Tetragonal PtRuCuAl from first principles

This crystal was built from PtAgCuAl (P42/mmc; itself made from Pt2CuAl by substitution) by replacing Ag by Ru.

How was it computed?
Structure relaxed by PBEsol in our DFT code. Also run on that structure: AM05+SOC (VASP). Relaxed separately: the hybrid HSE06 (our DFT code) and r2SCAN (our DFT code).

Computing times, on virtual CPUs of a shared Intel Xeon server
Method | k-points | One run
PBEsol (our DFT code) | 9×9×5 | 1.7 min on 1 CPU
AM05+SOC (VASP) | 9×9×5 | not given
r2SCAN (our DFT code) | 9×9×5 | 2.6 min on 1 CPU
HISS (our DFT code) | 7×7×4 | 2 min on 6 CPUs
HSE06 (our DFT code) | 7×7×4 | 2 min on 6 CPUs
PBEsol+DMFT (w2dynamics) | 10×10×8 | not given
One run is the wall time to compute the 8-atom cell from scratch, at fixed geometry with those k-points, plus any analysis of its bands, orbitals and charges, which differs between methods. DMFT's k-points and times are for primitive cells, which can have fewer atoms, and one run covers its bands and all the iterations of its loop.

The cell's proportions changed by 27% as it relaxed. HSE06 tends to make a metal's bands too wide and its moments too large, so a GGA is often nearer to measurement. The density of states is a broadened average over interpolated bands, and can be 20% or more from the value at the Fermi level itself. The spins were started parallel, and another order may lie lower.

Where are the atoms?
Tetragonal, P42/mmc (No. 131), with a = 4.205 Å, c = 5.944 Å
Al 2e (0, 0, 1/4)
Cu 2f (1/2, 1/2, 1/4)
Ru 2d (1/2, 0, 0)
Pt 2c (0, 1/2, 0)

What does the calculation predict?
Property | Method and value
Formation energy (eV/atom) | PBEsol gives −0.390
Spin moment per atom (μB) | PBEsol gives 0.12, HSE06 gives 0.33, AM05+SOC gives 0.06, r2SCAN gives 0.24
Volume per atom (Å³) | PBEsol gives 13.14
Bulk modulus (GPa) | PBEsol gives 226
Density of states at E_F (states/eV per atom) | PBEsol gives 0.96, HSE06 gives 0.23, AM05+SOC gives 1.00, r2SCAN gives 0.58
Shear modulus (GPa) | PBEsol gives 88
Debye temperature from elasticity (K) | PBEsol gives 380
Highest phonon at Γ (cm⁻¹) | PBEsol gives 375

It has no band gap in PBEsol. It has none in HISS or HSE06 either. The machine-learned potential SevenNet-0 has no result, as it relaxes the crystal to another structure. Dynamical mean-field theory (PBEsol+DMFT in w2dynamics; U = 4.7 eV and J = 0.62 eV on Ru d) describes the paramagnet at 600 K. Such results depend on U and J. The paramagnet is a Fermi liquid. It has a mass enhancement of 1.2 and no large unscreened d moment.

What is known of its stability?
At 0 K, PBEsol finds no imaginary vibration at the zone centre.